Hexagonal Ta7Fe6B2C6 from first principles

The starting structure is that of Ta7Ru6B8 (P6/m), with Ru replaced by Fe, and the B on one of its sites replaced by C.

Method
VASP relaxed the atoms and the lattice in PBE, with PBE PAW potentials (B, C, Fe_pv, Ta_pv), a 520 eV cutoff, Gaussian smearing of 0.1 eV and 3×3×9 k-points along the computed cell's own vectors. The spins are collinear and spin–orbit coupling is left out, so no moment has an orbital part. An atom's moment is the part within a sphere round it, so the atoms' moments needn't add up to the cell's. In a test, such moments on V to Ni lay typically 0.2 to 0.4 μB from measured ordered moments. In a test, a search of spin orders like the one below ended with antiparallel spins for three in four known antiferromagnets, and with parallel ones for seven in eight ferromagnets.

Computing times, on virtual CPUs of a shared Intel Xeon server
Method | k-points | Work | Runs | Total CPU time
PBE (VASP) | 3×3×9 | 1 cell of 21 atoms, relaxed | 4 | 3.2 h
A total includes any relaxation, mostly from another method's geometry, and further runs for band edges, spin states, other properties or references, whose cells and meshes can differ.

A machine-learned potential finds that the relaxed structure, once disturbed, distorts and gains about 186 meV per atom or more. The PBE formation energy is against the pure elements, each relaxed by the same method, and has no fitted corrections. In a test on known compounds, such values lay typically 0.05 eV per atom from measured enthalpies, and over 0.18 in one case of ten. It doesn't show whether the crystal is stable against other compounds.

Structure
The crystal is hexagonal (P6/m). Its 21-atom cell in POSCAR format:
Ta7Fe6B2C6
1.0
9.4645 0 0
-4.7323 8.1965 0
0 0 3.0236
B C Fe Ta
2 6 6 7
Direct
0.3333 0.6667 0
0.6667 0.3333 0
0.9091 0.6956 0.5
0.3044 0.2135 0.5
0.7865 0.0909 0.5
0.0909 0.3044 0.5
0.6956 0.7865 0.5
0.2135 0.9091 0.5
0.8399 0.4651 0.5
0.5349 0.3748 0.5
0.6252 0.1601 0.5
0.1601 0.5349 0.5
0.4651 0.6252 0.5
0.3748 0.8399 0.5
0 0 0
0.6367 0.9134 0
0.0866 0.7233 0
0.2767 0.3633 0
0.3633 0.0866 0
0.9134 0.2767 0
0.7233 0.6367 0

Spin moments in μB, in the same order of atoms:
PBE: −0.05 −0.05 0.01 0.01 0.01 0.01 0.01 0.01 0.78 0.78 0.78 0.78 0.78 0.78 0.09 −0.05 −0.05 −0.05 −0.05 −0.05 −0.05

Results
Net spin moment of the 21-atom cell: PBE gives 4.26 μB
Formation energy: PBE gives −0.084 eV/atom
Volume: PBE gives 11.17 Å³ per atom

In PBE the state given has parallel spins, and no gap or one of under 0.1 eV. Its spins started with sizes of 3 μB on Fe. The crystal was first relaxed from a start with parallel spins, and two other patterns of signs were then tried at that geometry. The first state is the one given. The nearest other had antiparallel spins that cancel, and lay 6 meV per atom of Fe above it. So small a difference leaves the true order open. The relaxation kept the symmetry of the atoms and their starting spins. Any distortions of under 0.02 Å were then averaged out.